Crystal record: PdCuZnAl (P4mm)

The starting structure is a calculated one from the Alexandria database (agm005184378).

How was it computed?
Structure relaxed by r2SCAN in our DFT code. Also run on that structure: the hybrid HSE06 (our DFT code). Relaxed separately: PBEsol (our DFT code) and the machine-learned potential MACE-MPA-0.

Computing times, on virtual CPUs of a shared Intel Xeon server
Method | k-points | One run
r2SCAN (our DFT code) | 12×12×6 | 66 s on 1 CPU
r2SCAN (VASP) | 12×12×6 | not given
PBEsol (our DFT code) | 12×12×6 | 42 s on 1 CPU
TASK (VASP) | 12×12×6 | not given
r2SCAN+D3(BJ) (our DFT code) | 12×12×6 | 39 s on 1 CPU
HSE06 (our DFT code) | 11×11×6 | 64 s on 4 CPUs
HISS (our DFT code) | 11×11×6 | 69 s on 4 CPUs
MACE-MPA-0 | n/a | under 1 s on 1 CPU
One run is the wall time to compute the 4-atom cell from scratch, at fixed geometry with those k-points, plus any analysis of its bands, orbitals and charges, which differs between methods.

The Fermi velocity is from interpolated bands, which at times puts it 10 to 20% too low. HSE06 tends to make a metal's bands too wide and its moments too large, so a GGA is often nearer to measurement. The density of states is a broadened average over interpolated bands, and can be 20% or more from the value at the Fermi level itself.

What does the calculation predict?
Formation energy (eV/atom): r2SCAN gives −0.473, PBEsol gives −0.465, MACE-MPA-0 gives −0.454
Volume per atom (Å³): r2SCAN gives 13.40, PBEsol gives 13.27, MACE-MPA-0 gives 13.80
Bulk modulus (GPa): PBEsol gives 149, MACE-MPA-0 gives 122
Density of states at E_F (states/eV per atom): r2SCAN gives 0.27, HSE06 gives 0.23, PBEsol gives 0.28
Shear modulus (GPa): PBEsol gives 44, MACE-MPA-0 gives 39
Highest phonon at Γ (cm⁻¹): PBEsol gives 305, MACE-MPA-0 gives 278
Mean Fermi velocity (10⁵ m/s): r2SCAN gives 10.8, HSE06 gives 12.1, PBEsol gives 10.3

It has no band gap in r2SCAN. It has none in HSE06 or HISS either.

What is known of its stability?
At 0 K, PBEsol finds no imaginary vibration at the zone centre.

Where are the atoms?
The crystal is tetragonal (P4mm). Its primitive cell in fractional coordinates:
a, b, c = 3.037, 3.037, 5.812 Å; α, β, γ = 90°, 90°, 90°
Al 0.5 0.5 0.7577
Cu 0 0 0.5112
Zn 0.5 0.5 0.2754
Pd 0 0 0.0026